Relaxed structures: MnAl6Si2

In MnAl6Si2, every Si atom was replaced by Ge, Sn or Pb. Each began in the structure of MnAl6Si2, and the atoms and the lattice relaxed within its symmetry.

MnAl6Si2 (P-62m), relaxed in WC (GPAW):
{"group": "P-62m", "cell": {"a": 6.819, "c": 3.408}, "sites": [["Al", "3f", 0, 0.371, 0], ["Al", "3g", 0, 0.741, 0.5], ["Mn", "1a", 0, 0, 0], ["Si", "2d", "1/3", "2/3", 0.5]]}

MnAl6Si2 (P-62m), relaxed in r2SCAN+rVV10 (our DFT code):
{"group": "P-62m", "cell": {"a": 6.791, "c": 3.391}, "sites": [["Al", "3f", 0, 0.3716, 0], ["Al", "3g", 0, 0.7409, 0.5], ["Mn", "1a", 0, 0, 0], ["Si", "2d", "1/3", "2/3", 0.5]]}

MnAl6Si2 (P-62m), relaxed in OFR2 (VASP):
{"group": "P-62m", "cell": {"a": 6.791, "c": 3.405}, "sites": [["Al", "3f", 0, 0.3702, 0], ["Al", "3g", 0, 0.7414, 0.5], ["Mn", "1a", 0, 0, 0], ["Si", "2d", "1/3", "2/3", 0.5]]}

MnAl6Si2 (P-62m), relaxed in HISS (our DFT code):
{"group": "P-62m", "cell": {"a": 6.771, "c": 3.391}, "sites": [["Al", "3f", 0, 0.3716, 0], ["Al", "3g", 0, 0.7438, 0.5], ["Mn", "1a", 0, 0, 0], ["Si", "2d", "1/3", "2/3", 0.5]]}

MnAl6Si2 (P-62m), relaxed in HSE06 (our DFT code):
{"group": "P-62m", "cell": {"a": 6.809, "c": 3.395}, "sites": [["Al", "3f", 0, 0.3711, 0], ["Al", "3g", 0, 0.7429, 0.5], ["Mn", "1a", 0, 0, 0], ["Si", "2d", "1/3", "2/3", 0.5]]}

MnAl6Si2 (P-62m), relaxed in LDA (CP2K):
{"group": "P-62m", "cell": {"a": 6.732, "c": 3.369}, "sites": [["Al", "3f", 0, 0.3698, 0], ["Al", "3g", 0, 0.7415, 0.5], ["Mn", "1a", 0, 0, 0], ["Si", "2d", "1/3", "2/3", 0.5]]}

MnAl6Ge2 (P-62m), relaxed in WC (GPAW):
{"group": "P-62m", "cell": {"a": 6.897, "c": 3.475}, "sites": [["Al", "3f", 0, 0.3648, 0], ["Al", "3g", 0, 0.747, 0.5], ["Ge", "2d", "1/3", "2/3", 0.5], ["Mn", "1a", 0, 0, 0]]}

MnAl6Ge2 (P-62m), relaxed in r2SCAN+rVV10 (our DFT code):
{"group": "P-62m", "cell": {"a": 6.856, "c": 3.464}, "sites": [["Al", "3f", 0, 0.3655, 0], ["Al", "3g", 0, 0.7459, 0.5], ["Ge", "2d", "1/3", "2/3", 0.5], ["Mn", "1a", 0, 0, 0]]}

MnAl6Ge2 (P-62m), relaxed in OFR2 (VASP):
{"group": "P-62m", "cell": {"a": 6.851, "c": 3.476}, "sites": [["Al", "3f", 0, 0.3643, 0], ["Al", "3g", 0, 0.7464, 0.5], ["Ge", "2d", "1/3", "2/3", 0.5], ["Mn", "1a", 0, 0, 0]]}

MnAl6Ge2 (P-62m), relaxed in HSE06 (our DFT code):
{"group": "P-62m", "cell": {"a": 6.871, "c": 3.467}, "sites": [["Al", "3f", 0, 0.3661, 0], ["Al", "3g", 0, 0.7472, 0.5], ["Ge", "2d", "1/3", "2/3", 0.5], ["Mn", "1a", 0, 0, 0]]}

MnAl6Sn2 (P-62m), spin-polarized, relaxed in WC (GPAW):
{"group": "P-62m", "cell": {"a": 7.258, "c": 3.593}, "sites": [["Al", "3f", 0, 0.3411, 0], ["Al", "3g", 0, 0.768, 0.5], ["Mn", "1a", 0, 0, 0], ["Sn", "2d", "1/3", "2/3", 0.5]]}

MnAl6Sn2 (P-62m), spin-polarized, relaxed in r2SCAN+rVV10 (our DFT code):
{"group": "P-62m", "cell": {"a": 7.233, "c": 3.631}, "sites": [["Al", "3f", 0, 0.3388, 0], ["Al", "3g", 0, 0.7694, 0.5], ["Mn", "1a", 0, 0, 0], ["Sn", "2d", "1/3", "2/3", 0.5]]}

MnAl6Sn2 (P-62m), spin-polarized, relaxed in HSE06 (our DFT code) (doubtful):
{"group": "P-62m", "cell": {"a": 7.194, "c": 3.804}, "sites": [["Al", "3f", 0, 0.3459, 0], ["Al", "3g", 0, 0.7677, 0.5], ["Mn", "1a", 0, 0, 0], ["Sn", "2d", "1/3", "2/3", 0.5]]}

MnAl6Pb2 (P-62m), spin-polarized, unstable to distortion according to a learned potential, relaxed in PBEsol (our DFT code):
{"group": "P-62m", "cell": {"a": 7.367, "c": 3.675}, "sites": [["Al", "3f", 0, 0.3329, 0], ["Al", "3g", 0, 0.7766, 0.5], ["Mn", "1a", 0, 0, 0], ["Pb", "2d", "1/3", "2/3", 0.5]]}

MnAl6Pb2 (P-62m), spin-polarized, unstable to distortion according to a learned potential, relaxed in WC (GPAW):
{"group": "P-62m", "cell": {"a": 7.369, "c": 3.686}, "sites": [["Al", "3f", 0, 0.3331, 0], ["Al", "3g", 0, 0.7763, 0.5], ["Mn", "1a", 0, 0, 0], ["Pb", "2d", "1/3", "2/3", 0.5]]}

MnAl6Pb2 (P-62m), spin-polarized, unstable to distortion according to a learned potential, relaxed in r2SCAN+rVV10 (our DFT code):
{"group": "P-62m", "cell": {"a": 7.324, "c": 3.784}, "sites": [["Al", "3f", 0, 0.3294, 0], ["Al", "3g", 0, 0.7793, 0.5], ["Mn", "1a", 0, 0, 0], ["Pb", "2d", "1/3", "2/3", 0.5]]}

MnAl6Pb2 (P-62m), spin-polarized, unstable to distortion according to a learned potential, relaxed in HISS (our DFT code) (doubtful):
{"group": "P-62m", "cell": {"a": 7.355, "c": 3.895}, "sites": [["Al", "3f", 0, 0.3393, 0], ["Al", "3g", 0, 0.7742, 0.5], ["Mn", "1a", 0, 0, 0], ["Pb", "2d", "1/3", "2/3", 0.5]]}

MnAl6Pb2 (P-62m), spin-polarized, unstable to distortion according to a learned potential, relaxed in HSE06 (our DFT code) (doubtful):
{"group": "P-62m", "cell": {"a": 7.374, "c": 3.875}, "sites": [["Al", "3f", 0, 0.3365, 0], ["Al", "3g", 0, 0.776, 0.5], ["Mn", "1a", 0, 0, 0], ["Pb", "2d", "1/3", "2/3", 0.5]]}

MnAl6Ge2 (P-62m), held on the lattice of MnAl6Si2, relaxed in r2SCAN (our DFT code):
{"group": "P-62m", "cell": {"a": 6.799, "c": 3.398}, "sites": [["Al", "3f", 0, 0.3676, 0], ["Al", "3g", 0, 0.7445, 0.5], ["Ge", "2d", "1/3", "2/3", 0.5], ["Mn", "1a", 0, 0, 0]]}

MnAl6Ge2 (P-62m), held on the lattice of MnAl6Si2, relaxed in PBEsol (our DFT code):
{"group": "P-62m", "cell": {"a": 6.808, "c": 3.392}, "sites": [["Al", "3f", 0, 0.368, 0], ["Al", "3g", 0, 0.7447, 0.5], ["Ge", "2d", "1/3", "2/3", 0.5], ["Mn", "1a", 0, 0, 0]]}

MnAl6Ge2 (P-62m), held on the lattice of MnAl6Si2, relaxed in WC (GPAW):
{"group": "P-62m", "cell": {"a": 6.819, "c": 3.407}, "sites": [["Al", "3f", 0, 0.3673, 0], ["Al", "3g", 0, 0.7451, 0.5], ["Ge", "2d", "1/3", "2/3", 0.5], ["Mn", "1a", 0, 0, 0]]}

MnAl6Ge2 (P-62m), held on the lattice of MnAl6Si2, relaxed in r2SCAN+rVV10 (our DFT code):
{"group": "P-62m", "cell": {"a": 6.792, "c": 3.391}, "sites": [["Al", "3f", 0, 0.368, 0], ["Al", "3g", 0, 0.7443, 0.5], ["Ge", "2d", "1/3", "2/3", 0.5], ["Mn", "1a", 0, 0, 0]]}

MnAl6Ge2 (P-62m), held on the lattice of MnAl6Si2, relaxed in OFR2 (VASP):
{"group": "P-62m", "cell": {"a": 6.791, "c": 3.405}, "sites": [["Al", "3f", 0, 0.3667, 0], ["Al", "3g", 0, 0.7447, 0.5], ["Ge", "2d", "1/3", "2/3", 0.5], ["Mn", "1a", 0, 0, 0]]}

MnAl6Ge2 (P-62m), held on the lattice of MnAl6Si2, relaxed in HSE06 (our DFT code):
{"group": "P-62m", "cell": {"a": 6.81, "c": 3.395}, "sites": [["Al", "3f", 0, 0.3679, 0], ["Al", "3g", 0, 0.7461, 0.5], ["Ge", "2d", "1/3", "2/3", 0.5], ["Mn", "1a", 0, 0, 0]]}

MnAl6Ge2 (P-62m), held on the lattice of MnAl6Si2, relaxed in LDA (CP2K):
{"group": "P-62m", "cell": {"a": 6.732, "c": 3.369}, "sites": [["Al", "3f", 0, 0.3665, 0], ["Al", "3g", 0, 0.7444, 0.5], ["Ge", "2d", "1/3", "2/3", 0.5], ["Mn", "1a", 0, 0, 0]]}
